Relaxed structures: U2Rh2In

One point defect at a time was put into U2Rh2In: U-on-Rh antisite; In vacancy. The perfect cell has 30 atoms. In each cell the atoms and the lattice relaxed.

U2Rh2In (P4/mbm), spin-polarized, relaxed in PBEsol:
{"group": "P4/mbm", "cell": {"a": 7.54, "c": 3.478}, "sites": [["In", "2b", 0, 0, 0.5], ["Rh", "4h", 0.1393, 0.3607, 0.5], ["U", "4g", 0.1633, 0.6633, 0]]}

A neutral In vacancy in U2Rh2In (P4/mbm), 30-atom cell, spin-polarized, relaxed in PBEsol:
{"group": "P4/m", "cell": {"a": 7.545, "c": 10.323}, "sites": [["In", "1c", 0.5, 0.5, 0], ["In", "2g", 0, 0, 0.3416], ["In", "2h", 0.5, 0.5, 0.3248], ["Rh", "4j", 0.1411, 0.3664, 0], ["Rh", "8l", 0.1384, 0.3625, 0.3303], ["U", "4k", 0.1673, 0.6604, 0.5], ["U", "8l", 0.1593, 0.6733, 0.1638]]}
